Relaxed structures: Fe2Co3PtNi6

Biaxial strain was applied to Fe2Co3PtNi6 in the (010) plane. Positive strain is tensile. Indices refer to the conventional cell of the ordered crystal (Pm). The atoms and the rest of the lattice relaxed, so that the only stress is the imposed one.

Fe2Co3PtNi6 (Pm), -2% biaxial strain in the (010) plane, spin-polarized, relaxed in PBEsol (VASP):
{"group": "Pm", "cell": {"a": 4.889, "b": 3.599, "c": 7.728, "beta": 107.94}, "sites": [["Co", "1a", 0.829, 0, 0.6603], ["Co", "1b", 0.4987, 0.5, 0.5006], ["Co", "1b", 0.6632, 0.5, 0.8251], ["Fe", "1a", 0.3346, 0, 0.664], ["Fe", "1a", 0.6656, 0, 0.3379], ["Ni", "1a", 0.169, 0, 0.3397], ["Ni", "1a", 0.5001, 0, 0.0001], ["Ni", "1b", 0.0009, 0.5, 0.4999], ["Ni", "1b", 0.1726, 0.5, 0.827], ["Ni", "1b", 0.3402, 0.5, 0.1746], ["Ni", "1b", 0.8277, 0.5, 0.1723], ["Pt", "1a", 0.9983, 0, 0.9985]]}

Fe2Co3PtNi6 (Pm), -1% biaxial strain in the (010) plane, spin-polarized, relaxed in PBEsol (VASP):
{"group": "Pm", "cell": {"a": 4.939, "b": 3.557, "c": 7.806, "beta": 107.94}, "sites": [["Co", "1a", 0.8289, 0, 0.6613], ["Co", "1b", 0.4984, 0.5, 0.5003], ["Co", "1b", 0.6626, 0.5, 0.8249], ["Fe", "1a", 0.3344, 0, 0.6634], ["Fe", "1a", 0.6659, 0, 0.3384], ["Ni", "1a", 0.169, 0, 0.339], ["Ni", "1a", 0.5001, 0, 0.0001], ["Ni", "1b", 0.0008, 0.5, 0.5], ["Ni", "1b", 0.1724, 0.5, 0.8263], ["Ni", "1b", 0.3413, 0.5, 0.1748], ["Ni", "1b", 0.8278, 0.5, 0.173], ["Pt", "1a", 0.9983, 0, 0.9985]]}

Fe2Co3PtNi6 (Pm), +1% biaxial strain in the (010) plane, spin-polarized, relaxed in PBEsol (VASP):
{"group": "Pm", "cell": {"a": 5.039, "b": 3.469, "c": 7.964, "beta": 107.94}, "sites": [["Co", "1a", 0.8284, 0, 0.6634], ["Co", "1b", 0.4981, 0.5, 0.4995], ["Co", "1b", 0.6612, 0.5, 0.8246], ["Fe", "1a", 0.334, 0, 0.6624], ["Fe", "1a", 0.6666, 0, 0.339], ["Ni", "1a", 0.1691, 0, 0.338], ["Ni", "1a", 0.5002, 0, 0.9998], ["Ni", "1b", 0.0005, 0.5, 0.5003], ["Ni", "1b", 0.172, 0.5, 0.8247], ["Ni", "1b", 0.3434, 0.5, 0.1754], ["Ni", "1b", 0.828, 0.5, 0.1742], ["Pt", "1a", 0.9986, 0, 0.9986]]}

Fe2Co3PtNi6 (Pm), +2% biaxial strain in the (010) plane, spin-polarized, relaxed in PBEsol (VASP):
{"group": "Pm", "cell": {"a": 5.088, "b": 3.424, "c": 8.043, "beta": 107.94}, "sites": [["Co", "1a", 0.8283, 0, 0.6646], ["Co", "1b", 0.498, 0.5, 0.4991], ["Co", "1b", 0.6604, 0.5, 0.8243], ["Fe", "1a", 0.3339, 0, 0.6619], ["Fe", "1a", 0.6669, 0, 0.3391], ["Ni", "1a", 0.1691, 0, 0.3376], ["Ni", "1a", 0.5001, 0, 0.9996], ["Ni", "1b", 0.0002, 0.5, 0.5005], ["Ni", "1b", 0.1719, 0.5, 0.8239], ["Ni", "1b", 0.3445, 0.5, 0.1759], ["Ni", "1b", 0.828, 0.5, 0.1748], ["Pt", "1a", 0.9988, 0, 0.9987]]}

Fe2Co3PtNi6 (Pm), +2% biaxial strain in the (010) plane, other dimensions held, spin-polarized, relaxed in PBEsol (VASP):
{"group": "Pm", "cell": {"a": 5.088, "b": 3.513, "c": 8.043, "beta": 107.94}, "sites": [["Co", "1a", 0.8281, 0, 0.664], ["Co", "1b", 0.4977, 0.5, 0.4996], ["Co", "1b", 0.6626, 0.5, 0.8245], ["Fe", "1a", 0.3337, 0, 0.6621], ["Fe", "1a", 0.6664, 0, 0.3392], ["Ni", "1a", 0.1691, 0, 0.3379], ["Ni", "1a", 0.5003, 0, 0.9997], ["Ni", "1b", 0.0003, 0.5, 0.5003], ["Ni", "1b", 0.172, 0.5, 0.8248], ["Ni", "1b", 0.3432, 0.5, 0.1754], ["Ni", "1b", 0.8282, 0.5, 0.1739], ["Pt", "1a", 0.9985, 0, 0.9985]]}
